Crystal record: LaLuSc2Al4O12 (C2/m)

This crystal was derived from LaYAl2O6 (P-3m1; itself made from YAlO3 by substitution) by replacing Y by Sc, then replacing 50% of the La by Lu in an ordered pattern.

How was it computed?
PBE: plane-wave DFT, gave the structure
HSE06: hybrid DFT, at the PBE geometry
MACE-MPA-0: machine-learned potential, relaxed for itself

Computing times, on virtual CPUs of a shared Intel Xeon (Granite Rapids) server
Method | k-points | One run
PBE | 6×6×6 | 2.9 min on 2 CPUs
r2SCAN | 6×6×6 | 2.2 min on 1 CPU
HSE06 | 3×3×3 | 4.3 min on 2 CPUs
MACE-MPA-0 | n/a | 1 s on 1 CPU
One run is the wall time to compute the 20-atom cell from scratch, at fixed geometry with those k-points, plus any analysis of its bands, orbitals and charges, which differs between methods.

A review of the runs doubts the band gap from HSE06, as the k-points may have missed a band edge, or a crossing of bands.

Where are the atoms?
data_LaLuSc2Al4O12
_symmetry_space_group_name_H-M 'C2/m'
_symmetry_Int_Tables_number 12
_cell_length_a 23.806
_cell_length_b 3.383
_cell_length_c 5.922
_cell_angle_alpha 90
_cell_angle_beta 104.27
_cell_angle_gamma 90
loop_
_atom_site_label
_atom_site_fract_x
_atom_site_fract_y
_atom_site_fract_z
O1 0.5504 0 0.1938
O2 0.0508 0 0.7447
O3 0.2911 0 0.609
O4 0.7904 0 0.1361
O5 0.3763 0 0.3808
O6 0.137 0 0.1365
Al1 0.6301 0 0.2979
Al2 0.1305 0 0.793
Sc1 0.2416 0 0.2432
Lu1 0 0 0
La1 0 0.5 0.5

What does the calculation predict?
Method | Band gap (eV) | Formation energy (eV/atom) | Volume per atom (Å³) | Bulk modulus (GPa)
PBE | 3.73 | −3.149 | 11.55 | n/a
HSE06 | 5.30 | n/a | n/a | n/a
MACE-MPA-0 | n/a | −3.356 | 11.44 | 166

In PBE the gap is indirect; the valence edge is mainly O p.

What is known of its stability?
At 0 K, MACE-MPA-0 finds no imaginary vibration in a supercell of 40 atoms. Its PBE energy of mixing from LaScAl2O6 and LuScAl2O6 in the P-3m1 structure is −8 meV/atom.